Crystal record: NaLi3B2F10 (C2/m)

This crystal was derived from Li2BF5 (I41/amd) by replacing 25% of the Li by Na in an ordered pattern.

The geometry is from r2SCAN (our DFT code, 500 eV cutoff) under symmetry constraints. Single-point runs followed with G0W0@r2SCAN (VASP). Values from PBEsol (our DFT code) follow a separate relaxation.

Computing times, on virtual CPUs of a shared AMD EPYC server
Method | k-points | One run
r2SCAN (our DFT code) | 6×6×6 | 73 s on 1 CPU
PBEsol (our DFT code) | 6×6×6 | 66 s on 1 CPU
r2SCAN+D3(BJ) (our DFT code) | 6×6×6 | 54 s on 1 CPU
MGGAC (VASP) | 6×6×6 | not given
HSE06 (our DFT code) | 3×3×3 | 58 s on 1 CPU
DSH (our DFT code) | 3×3×3 | 75 s on 1 CPU
G0W0@r2SCAN (VASP) | 3×3×3 | not given
evGW0@r2SCAN (VASP) | 2×2×2 | not given
G0W0+BSE (VASP) | 4×4×4 | not given
One run is the wall time to compute the 16-atom cell from scratch, at fixed geometry with those k-points, plus any analysis of its bands, orbitals and charges, which differs between methods. One run of DSH (our DFT code) leaves out the run for its permittivity. The time of a method with +BSE in its name includes its semilocal bands and screening, but not the run whose gap it borrows.

The G0W0@r2SCAN gap is rough, as its basis and k-mesh aren't fully converged.

The crystal is monoclinic (C2/m). Its primitive cell in fractional coordinates:
a, b, c = 5.294, 5.462, 6.95 Å; α, β, γ = 111.81°, 112.39°, 90°
Na 0.375 0.125 0.75
Li 0.875 0.625 0.25
Li 0.375 0.625 0.75
Li 0.375 0.625 0.25
B 0.0014 0.9982 0.0027
B 0.7486 0.2518 0.4973
F 0.2406 0.7058 0.4812
F 0.5094 0.5442 0.0188
F 0.085 0.8956 0.1699
F 0.665 0.3544 0.3301
F 0.5996 0.3416 0.6319
F 0.1504 0.9084 0.8681
F 0.0485 0.2786 0.0971
F 0.7015 0.9714 0.4029
F 0.0323 0.3416 0.6319
F 0.7177 0.9084 0.8681

Property | Method and value
Band gap (eV) | r2SCAN gives 8.30, G0W0@r2SCAN gives 12.21, PBEsol gives 7.35
Formation energy (eV/atom) | r2SCAN gives −3.126, PBEsol gives −2.929
Volume per atom (Å³) | r2SCAN gives 10.63, PBEsol gives 10.98
Mean static permittivity | r2SCAN gives 6.4

In r2SCAN the gap is indirect; the valence edge is mainly F p. The self-consistent evGW0@r2SCAN in the program VASP gives a band gap of 12.79 eV. Excitons were added by the Bethe-Salpeter equation (G0W0+BSE, in VASP), on PBEsol bands moved rigidly to the gap of G0W0@r2SCAN. In tests, such excitons' binding energies lay up to 35% above those of published calculations. The ions are held still. In a polar crystal their screening weakens the real binding, at times severalfold if it is well under 1 eV. The equation's k-mesh and limited bands can put its refractive index 5% off, or 10% near the absorption edge. Too narrow a borrowed gap puts the excitons too low by as much, and an index too high. In G0W0+BSE, the lowest direct exciton's binding energy is 2.14 eV, the lowest bright exciton's energy is 10.14 eV and the mean refractive index at 589 nm is 1.34. The binding energy counts from the smallest direct gap, and that exciton is dark or weak.

At 0 K, r2SCAN finds no imaginary vibration at the zone centre, though PBEsol finds it unstable, with imaginary vibration at the zone centre (down to 74i cm⁻¹).